Relaxed structures: YScB4

In YScB4, one Y atom in 9 was replaced by Ca, Zr or Hf. All runs used one cell of 54 atoms, in which the atoms and the lattice relaxed.

YScB4 (P6/mmm), relaxed in PBEsol (our DFT code):
{"group": "P6/mmm", "cell": {"a": 3.195, "c": 7.327}, "sites": [["B", "4h", "1/3", "2/3", 0.2658], ["Sc", "1b", 0, 0, 0.5], ["Y", "1a", 0, 0, 0]]}

YScB4 (P6/mmm), relaxed in vdW-DF3-opt2 (Quantum ESPRESSO):
{"group": "P6/mmm", "cell": {"a": 3.201, "c": 7.365}, "sites": [["B", "4h", "1/3", "2/3", 0.2659], ["Sc", "1b", 0, 0, 0.5], ["Y", "1a", 0, 0, 0]]}

YScB4 (P6/mmm), relaxed in r2SCAN+rVV10 (our DFT code):
{"group": "P6/mmm", "cell": {"a": 3.211, "c": 7.398}, "sites": [["B", "4h", "1/3", "2/3", 0.2655], ["Sc", "1b", 0, 0, 0.5], ["Y", "1a", 0, 0, 0]]}

YScB4 (P6/mmm), relaxed in HSE06 (our DFT code):
{"group": "P6/mmm", "cell": {"a": 3.208, "c": 7.374}, "sites": [["B", "4h", "1/3", "2/3", 0.2651], ["Sc", "1b", 0, 0, 0.5], ["Y", "1a", 0, 0, 0]]}

Ca substituting for Y in YScB4 (P6/mmm), 1 in 9, relaxed in r2SCAN (our DFT code):
{"group": "R-3m", "cell": {"a": 9.638, "c": 22.267}, "sites": [["B", "18h", 0.1105, 0.5553, 0.2449], ["B", "18h", 0.1107, 0.5553, 0.4217], ["B", "18h", 0.1109, 0.5555, 0.0881], ["B", "18h", 0.1109, 0.5555, 0.7563], ["B", "18h", 0.1109, 0.5555, 0.9119], ["B", "18h", 0.111, 0.5555, 0.5771], ["Ca", "3a", 0, 0, 0], ["Sc", "3b", 0, 0, 0.5], ["Sc", "6c", 0, 0, 0.1669], ["Sc", "18g", 0, 0.3334, 0.5], ["Y", "6c", 0, 0, 0.3336], ["Y", "18f", 0, 0.3328, 0]]}

Ca substituting for Y in YScB4 (P6/mmm), 1 in 9, relaxed in PBEsol (our DFT code):
{"group": "R-3m", "cell": {"a": 9.575, "c": 22.017}, "sites": [["B", "18h", 0.1106, 0.5553, 0.4218], ["B", "18h", 0.1106, 0.5553, 0.2448], ["B", "18h", 0.1109, 0.5554, 0.9118], ["B", "18h", 0.1109, 0.5555, 0.7565], ["B", "18h", 0.1109, 0.5555, 0.0881], ["B", "18h", 0.111, 0.5555, 0.577], ["Ca", "3a", 0, 0, 0], ["Sc", "3b", 0, 0, 0.5], ["Sc", "6c", 0, 0, 0.1669], ["Sc", "18g", 0, 0.3332, 0.5], ["Y", "6c", 0, 0, 0.3336], ["Y", "18f", 0, 0.3326, 0]]}

Ca substituting for Y in YScB4 (P6/mmm), 1 in 9, relaxed in vdW-DF3-opt2 (Quantum ESPRESSO):
{"group": "R-3m", "cell": {"a": 9.595, "c": 22.126}, "sites": [["B", "18h", 0.1106, 0.5553, 0.2447], ["B", "18h", 0.1106, 0.5553, 0.4219], ["B", "18h", 0.1109, 0.5554, 0.9118], ["B", "18h", 0.1109, 0.5555, 0.0882], ["B", "18h", 0.111, 0.5555, 0.7564], ["B", "18h", 0.111, 0.5555, 0.577], ["Ca", "3a", 0, 0, 0], ["Sc", "3b", 0, 0, 0.5], ["Sc", "6c", 0, 0, 0.1669], ["Sc", "18g", 0, 0.3333, 0.5], ["Y", "6c", 0, 0, 0.3336], ["Y", "18f", 0, 0.3327, 0]]}

Ca substituting for Y in YScB4 (P6/mmm), 1 in 9, relaxed in r2SCAN+rVV10 (our DFT code):
{"group": "R-3m", "cell": {"a": 9.626, "c": 22.222}, "sites": [["B", "18h", 0.1105, 0.5553, 0.2449], ["B", "18h", 0.1106, 0.5553, 0.4217], ["B", "18h", 0.1109, 0.5555, 0.7563], ["B", "18h", 0.1109, 0.5555, 0.0881], ["B", "18h", 0.1109, 0.5555, 0.9119], ["B", "18h", 0.111, 0.5555, 0.5771], ["Ca", "3a", 0, 0, 0], ["Sc", "3b", 0, 0, 0.5], ["Sc", "6c", 0, 0, 0.1669], ["Sc", "18g", 0, 0.3334, 0.5], ["Y", "6c", 0, 0, 0.3336], ["Y", "18f", 0, 0.3328, 0]]}

Ca substituting for Y in YScB4 (P6/mmm), 1 in 9, relaxed in HSE06 (our DFT code):
{"group": "R-3m", "cell": {"a": 9.618, "c": 22.153}, "sites": [["B", "18h", 0.1104, 0.5552, 0.245], ["B", "18h", 0.1107, 0.5553, 0.4216], ["B", "18h", 0.1108, 0.5554, 0.7563], ["B", "18h", 0.1109, 0.5555, 0.5771], ["B", "18h", 0.1109, 0.5555, 0.088], ["B", "18h", 0.111, 0.5555, 0.912], ["Ca", "3a", 0, 0, 0], ["Sc", "3b", 0, 0, 0.5], ["Sc", "6c", 0, 0, 0.1669], ["Sc", "18g", 0, 0.3335, 0.5], ["Y", "6c", 0, 0, 0.3336], ["Y", "18f", 0, 0.333, 0]]}

Zr substituting for Y in YScB4 (P6/mmm), 1 in 9, relaxed in r2SCAN (our DFT code):
{"group": "R-3m", "cell": {"a": 9.624, "c": 22.133}, "sites": [["B", "18h", 0.1098, 0.2196, 0.9129], ["B", "18h", 0.1098, 0.2196, 0.0871], ["B", "18h", 0.1109, 0.5554, 0.0886], ["B", "18h", 0.1109, 0.5555, 0.9114], ["B", "18h", 0.111, 0.5555, 0.2451], ["B", "18h", 0.1111, 0.2222, 0.7549], ["Sc", "3b", 0, 0, 0.5], ["Sc", "6c", 0, 0, 0.1666], ["Sc", "18g", 0, 0.3337, 0.5], ["Y", "6c", 0, 0, 0.3331], ["Y", "18f", 0, 0.332, 0], ["Zr", "3a", 0, 0, 0]]}

Zr substituting for Y in YScB4 (P6/mmm), 1 in 9, relaxed in PBEsol (our DFT code):
{"group": "R-3m", "cell": {"a": 9.566, "c": 21.865}, "sites": [["B", "18h", 0.1099, 0.2198, 0.9129], ["B", "18h", 0.1099, 0.2199, 0.087], ["B", "18h", 0.111, 0.5555, 0.0888], ["B", "18h", 0.1111, 0.5555, 0.245], ["B", "18h", 0.1111, 0.2221, 0.755], ["B", "18h", 0.1111, 0.5555, 0.9113], ["Sc", "3b", 0, 0, 0.5], ["Sc", "6c", 0, 0, 0.1664], ["Sc", "18g", 0, 0.3338, 0.5], ["Y", "6c", 0, 0, 0.3331], ["Y", "18f", 0, 0.3323, 0], ["Zr", "3a", 0, 0, 0]]}

Zr substituting for Y in YScB4 (P6/mmm), 1 in 9, relaxed in vdW-DF3-opt2 (Quantum ESPRESSO):
{"group": "R-3m", "cell": {"a": 9.585, "c": 21.984}, "sites": [["B", "18h", 0.1099, 0.2198, 0.9128], ["B", "18h", 0.1099, 0.2198, 0.0872], ["B", "18h", 0.111, 0.5555, 0.0888], ["B", "18h", 0.111, 0.5555, 0.9113], ["B", "18h", 0.1111, 0.5555, 0.2449], ["B", "18h", 0.1111, 0.2222, 0.755], ["Sc", "3b", 0, 0, 0.5], ["Sc", "6c", 0, 0, 0.1665], ["Sc", "18g", 0, 0.3338, 0.5], ["Y", "6c", 0, 0, 0.3331], ["Y", "18f", 0, 0.3322, 0], ["Zr", "3a", 0, 0, 0]]}

Zr substituting for Y in YScB4 (P6/mmm), 1 in 9, relaxed in r2SCAN+rVV10 (our DFT code):
{"group": "R-3m", "cell": {"a": 9.614, "c": 22.084}, "sites": [["B", "18h", 0.1098, 0.2196, 0.9129], ["B", "18h", 0.1098, 0.2197, 0.0871], ["B", "18h", 0.1109, 0.5555, 0.0886], ["B", "18h", 0.1109, 0.5555, 0.9114], ["B", "18h", 0.1111, 0.5555, 0.2451], ["B", "18h", 0.1111, 0.2222, 0.755], ["Sc", "3b", 0, 0, 0.5], ["Sc", "6c", 0, 0, 0.1666], ["Sc", "18g", 0, 0.3337, 0.5], ["Y", "6c", 0, 0, 0.3331], ["Y", "18f", 0, 0.3321, 0], ["Zr", "3a", 0, 0, 0]]}

Zr substituting for Y in YScB4 (P6/mmm), 1 in 9, relaxed in HSE06 (our DFT code):
{"group": "R-3m", "cell": {"a": 9.605, "c": 22.004}, "sites": [["B", "18h", 0.1098, 0.2195, 0.9131], ["B", "18h", 0.1098, 0.2196, 0.0868], ["B", "18h", 0.1109, 0.5554, 0.0885], ["B", "18h", 0.1109, 0.5555, 0.9115], ["B", "18h", 0.111, 0.5555, 0.2452], ["B", "18h", 0.1111, 0.5555, 0.4215], ["Sc", "3b", 0, 0, 0.5], ["Sc", "6c", 0, 0, 0.1667], ["Sc", "18g", 0, 0.3336, 0.5], ["Y", "6c", 0, 0, 0.333], ["Y", "18f", 0, 0.3321, 0], ["Zr", "3a", 0, 0, 0]]}

Hf substituting for Y in YScB4 (P6/mmm), 1 in 9, relaxed in r2SCAN (our DFT code):
{"group": "R-3m", "cell": {"a": 9.622, "c": 22.099}, "sites": [["B", "18h", 0.1096, 0.2191, 0.9134], ["B", "18h", 0.1096, 0.2192, 0.0866], ["B", "18h", 0.1108, 0.5554, 0.0886], ["B", "18h", 0.1109, 0.5554, 0.9114], ["B", "18h", 0.1109, 0.5555, 0.2451], ["B", "18h", 0.1111, 0.5555, 0.4216], ["Hf", "3a", 0, 0, 0], ["Sc", "3b", 0, 0, 0.5], ["Sc", "6c", 0, 0, 0.1666], ["Sc", "18g", 0, 0.3338, 0.5], ["Y", "6c", 0, 0, 0.3331], ["Y", "18f", 0, 0.3321, 0]]}

Hf substituting for Y in YScB4 (P6/mmm), 1 in 9, relaxed in PBEsol (our DFT code):
{"group": "R-3m", "cell": {"a": 9.564, "c": 21.835}, "sites": [["B", "18h", 0.1097, 0.2195, 0.9133], ["B", "18h", 0.1097, 0.2195, 0.0866], ["B", "18h", 0.1109, 0.5555, 0.0888], ["B", "18h", 0.111, 0.5555, 0.245], ["B", "18h", 0.1111, 0.5555, 0.9113], ["B", "18h", 0.1111, 0.2222, 0.755], ["Hf", "3a", 0, 0, 0], ["Sc", "3b", 0, 0, 0.5], ["Sc", "6c", 0, 0, 0.1665], ["Sc", "18g", 0, 0.3339, 0.5], ["Y", "6c", 0, 0, 0.3332], ["Y", "18f", 0, 0.3324, 0]]}

Hf substituting for Y in YScB4 (P6/mmm), 1 in 9, relaxed in vdW-DF3-opt2 (Quantum ESPRESSO):
{"group": "R-3m", "cell": {"a": 9.582, "c": 21.952}, "sites": [["B", "18h", 0.1097, 0.2193, 0.9132], ["B", "18h", 0.1097, 0.2194, 0.0867], ["B", "18h", 0.1109, 0.5554, 0.0888], ["B", "18h", 0.1109, 0.5555, 0.245], ["B", "18h", 0.111, 0.5555, 0.9113], ["B", "18h", 0.1111, 0.5556, 0.4217], ["Hf", "3a", 0, 0, 0], ["Sc", "3b", 0, 0, 0.5], ["Sc", "6c", 0, 0, 0.1665], ["Sc", "18g", 0, 0.3339, 0.5], ["Y", "6c", 0, 0, 0.3331], ["Y", "18f", 0, 0.3322, 0]]}

Hf substituting for Y in YScB4 (P6/mmm), 1 in 9, relaxed in r2SCAN+rVV10 (our DFT code):
{"group": "R-3m", "cell": {"a": 9.611, "c": 22.049}, "sites": [["B", "18h", 0.1096, 0.2192, 0.9134], ["B", "18h", 0.1096, 0.2192, 0.0866], ["B", "18h", 0.1109, 0.5554, 0.0886], ["B", "18h", 0.1109, 0.5555, 0.9114], ["B", "18h", 0.1109, 0.5555, 0.2451], ["B", "18h", 0.1111, 0.5555, 0.4216], ["Hf", "3a", 0, 0, 0], ["Sc", "3b", 0, 0, 0.5], ["Sc", "6c", 0, 0, 0.1666], ["Sc", "18g", 0, 0.3338, 0.5], ["Y", "6c", 0, 0, 0.3331], ["Y", "18f", 0, 0.3322, 0]]}

Hf substituting for Y in YScB4 (P6/mmm), 1 in 9, relaxed in HSE06 (our DFT code):
{"group": "R-3m", "cell": {"a": 9.604, "c": 21.978}, "sites": [["B", "18h", 0.1096, 0.2193, 0.9135], ["B", "18h", 0.1097, 0.2193, 0.0865], ["B", "18h", 0.1108, 0.5554, 0.0885], ["B", "18h", 0.1109, 0.5555, 0.2452], ["B", "18h", 0.1109, 0.5555, 0.9115], ["B", "18h", 0.1111, 0.5555, 0.4215], ["Hf", "3a", 0, 0, 0], ["Sc", "3b", 0, 0, 0.5], ["Sc", "6c", 0, 0, 0.1667], ["Sc", "18g", 0, 0.3337, 0.5], ["Y", "6c", 0, 0, 0.333], ["Y", "18f", 0, 0.3323, 0]]}
